Relaxed structures: Ta2NbCN2

Films of Ta2NbCN2 with (11-20) faces were cut to different thicknesses. Each has the bulk's composition, and bare surfaces. The in-plane lattice was held at the bulk's, and all atoms relaxed.

The (11-20) surface of Ta2NbCN2 (P3m1), 4.4 Å film, relaxed in r2SCAN:
18
Lattice="8.6104 0 0 0 5.1551 0 0 0 15.9593" pbc="T T F"
Ta 1.44 0.964 6.598
Nb 4.312 0.985 6.564
Ta 7.18 1.033 6.59
C 5.739 2.508 6.608
N 2.822 2.44 6.655
N 0.037 2.458 6.661
C 5.755 0.034 7.98
Ta 1.442 3.383 7.98
Nb 4.311 3.42 7.98
Ta 7.162 3.416 7.98
N 0.053 5.108 7.98
N 2.8 5.103 7.98
N 2.822 2.44 9.304
N 0.037 2.458 9.298
Ta 1.44 0.964 9.361
Nb 4.312 0.985 9.396
Ta 7.18 1.033 9.369
C 5.739 2.508 9.352

The (11-20) surface of Ta2NbCN2 (P3m1), 4.4 Å film, relaxed in PBEsol:
18
Lattice="8.5679 0 0 0 5.1264 0 0 0 15.9593" pbc="T T F"
Ta 1.435 0.956 6.611
Nb 4.285 0.971 6.573
Ta 7.143 1.011 6.595
C 5.708 2.488 6.627
N 0.033 2.444 6.669
N 2.817 2.43 6.667
C 5.72 0.04 7.98
Ta 1.436 3.382 7.98
Nb 4.282 3.403 7.98
Ta 7.133 3.403 7.98
N 0.041 5.094 7.98
N 2.808 5.091 7.98
Ta 1.435 0.956 9.348
N 0.033 2.444 9.29
N 2.817 2.43 9.293
C 5.708 2.488 9.332
Nb 4.285 0.971 9.386
Ta 7.143 1.011 9.364

The (11-20) surface of Ta2NbCN2 (P3m1), 5.9 Å film, relaxed in r2SCAN:
24
Lattice="8.6104 0 0 0 5.1551 0 0 0 17.439" pbc="T T F"
Ta 1.443 0.991 6.636
Nb 4.312 0.998 6.57
Ta 7.176 1.032 6.597
C 5.738 2.48 6.62
N 0.026 2.438 6.711
N 2.835 2.433 6.695
C 5.755 0.017 7.919
N 0.036 5.13 7.919
N 2.816 5.126 7.92
Ta 1.439 3.412 7.969
Nb 4.313 3.439 7.967
Ta 7.163 3.434 7.966
Ta 1.439 0.835 9.47
Nb 4.313 0.861 9.472
Ta 7.163 0.857 9.473
N 2.816 2.549 9.519
N 0.036 2.553 9.52
C 5.755 2.595 9.52
N 0.026 5.015 10.728
N 2.835 5.01 10.744
Ta 1.443 3.569 10.803
Ta 7.176 3.61 10.842
C 5.738 5.057 10.819
Nb 4.312 3.576 10.869

The (11-20) surface of Ta2NbCN2 (P3m1), 5.9 Å film, relaxed in PBEsol:
24
Lattice="8.5679 0 0 0 5.1264 0 0 0 17.439" pbc="T T F"
Ta 1.434 0.974 6.645
Nb 4.288 0.98 6.581
Ta 7.141 1.003 6.605
C 5.708 2.462 6.637
N 0.024 2.424 6.714
N 2.827 2.419 6.702
C 5.719 0.026 7.943
N 0.031 5.113 7.945
N 2.815 5.112 7.947
Ta 1.433 3.403 7.968
Nb 4.286 3.423 7.968
Ta 7.132 3.42 7.964
Ta 1.433 0.839 9.471
Nb 4.286 0.86 9.471
Ta 7.132 0.856 9.475
N 2.815 2.549 9.492
N 0.031 2.55 9.494
C 5.719 2.589 9.496
N 0.024 4.987 10.725
N 2.827 4.982 10.737
Ta 1.434 3.538 10.794
Ta 7.141 3.566 10.834
C 5.708 5.026 10.802
Nb 4.288 3.543 10.858

The (11-20) surface of Ta2NbCN2 (P3m1), 7.4 Å film, relaxed in r2SCAN:
30
Lattice="8.6104 0 0 0 5.1551 0 0 0 18.9186" pbc="T T F"
Ta 1.442 0.988 6.629
Nb 4.3 0.994 6.562
Ta 7.183 1.037 6.59
C 5.736 2.468 6.603
N 0.039 2.443 6.714
N 2.824 2.434 6.696
C 5.757 0 7.892
N 0.033 5.131 7.95
N 2.82 5.131 7.94
Ta 1.44 3.425 7.995
Nb 4.312 3.438 7.967
Ta 7.166 3.43 7.976
Ta 1.438 0.837 9.459
Nb 4.311 0.853 9.459
Ta 7.173 0.853 9.459
N 0.029 2.593 9.459
N 2.823 2.59 9.459
C 5.753 2.608 9.459
Ta 1.44 3.425 10.924
Ta 7.166 3.43 10.943
C 5.757 0 11.027
Nb 4.312 3.438 10.952
N 0.033 5.131 10.969
N 2.82 5.131 10.979
N 0.039 2.443 12.205
N 2.824 2.434 12.222
Ta 1.442 0.988 12.289
Ta 7.183 1.037 12.329
C 5.736 2.468 12.316
Nb 4.3 0.994 12.356

The (11-20) surface of Ta2NbCN2 (P3m1), 7.4 Å film, relaxed in PBEsol:
30
Lattice="8.5679 0 0 0 5.1264 0 0 0 18.9186" pbc="T T F"
Ta 1.435 0.964 6.642
Nb 4.279 0.976 6.576
Ta 7.147 1.006 6.601
C 5.705 2.452 6.63
N 0.037 2.423 6.724
N 2.815 2.416 6.711
C 5.721 0.011 7.921
Ta 1.433 3.413 7.994
Nb 4.287 3.422 7.972
Ta 7.134 3.413 7.973
N 0.028 5.111 7.973
N 2.817 5.113 7.967
Ta 1.432 0.842 9.459
Nb 4.284 0.857 9.459
Ta 7.14 0.859 9.459
N 0.025 2.586 9.459
N 2.82 2.584 9.459
C 5.72 2.599 9.459
Ta 1.433 3.413 10.924
Nb 4.287 3.422 10.947
Ta 7.134 3.413 10.945
N 0.028 5.111 10.946
C 5.721 0.011 10.998
N 2.817 5.113 10.952
N 0.037 2.423 12.194
N 2.815 2.416 12.208
Ta 1.435 0.964 12.276
Nb 4.279 0.976 12.342
Ta 7.147 1.006 12.317
C 5.705 2.452 12.289

The (11-20) surface of Ta2NbCN2 (P3m1), 8.9 Å film, relaxed in r2SCAN:
36
Lattice="8.6104 0 0 0 5.1551 0 0 0 20.3983" pbc="T T F"
Nb 4.296 1.002 6.543
Ta 1.444 0.994 6.628
Ta 7.194 1.031 6.577
C 5.74 2.463 6.597
N 2.819 2.446 6.693
N 0.04 2.452 6.716
C 5.752 5.151 7.849
Nb 4.313 3.433 7.946
N 0.035 5.13 7.941
N 2.818 5.126 7.928
Ta 1.439 3.414 8.002
Ta 7.165 3.432 7.959
C 5.748 2.593 9.445
Ta 1.438 0.855 9.474
Nb 4.317 0.853 9.455
Ta 7.164 0.854 9.463
N 0.025 2.583 9.48
N 2.83 2.585 9.473
N 0.025 0.006 10.919
N 2.83 0.008 10.925
Ta 1.438 3.433 10.925
Nb 4.317 3.431 10.943
Ta 7.164 3.431 10.936
C 5.748 0.015 10.953
Ta 1.439 0.836 12.396
Ta 7.165 0.854 12.439
Nb 4.313 0.855 12.453
N 2.818 2.548 12.47
N 0.035 2.553 12.457
C 5.752 2.573 12.55
N 0.04 5.029 13.682
N 2.819 5.023 13.705
Ta 1.444 3.571 13.77
Ta 7.194 3.608 13.821
C 5.74 5.041 13.801
Nb 4.296 3.58 13.855

The (11-20) surface of Ta2NbCN2 (P3m1), 8.9 Å film, relaxed in PBEsol:
36
Lattice="8.5679 0 0 0 5.1264 0 0 0 20.3983" pbc="T T F"
Ta 1.434 0.968 6.642
Nb 4.274 0.98 6.562
Ta 7.156 1.002 6.592
C 5.71 2.449 6.624
N 0.037 2.428 6.727
N 2.812 2.423 6.71
C 5.718 0.012 7.893
Ta 1.433 3.4 8.001
Nb 4.289 3.418 7.951
Ta 7.131 3.416 7.959
N 0.031 5.11 7.971
N 2.816 5.107 7.962
C 5.716 2.585 9.443
Ta 1.432 0.856 9.474
Nb 4.292 0.853 9.46
Ta 7.13 0.854 9.465
N 0.022 2.575 9.478
N 2.825 2.576 9.472
N 0.022 0.011 10.921
N 2.825 0.013 10.926
Ta 1.432 3.42 10.924
Nb 4.292 3.416 10.939
Ta 7.13 3.418 10.933
C 5.716 0.022 10.955
Ta 1.433 0.837 12.398
Nb 4.289 0.854 12.447
Ta 7.131 0.853 12.439
N 0.031 2.547 12.428
N 2.816 2.544 12.436
C 5.718 2.575 12.505
N 0.037 4.991 13.671
N 2.812 4.986 13.689
Ta 1.434 3.531 13.756
Nb 4.274 3.544 13.836
Ta 7.156 3.565 13.807
C 5.71 5.012 13.774
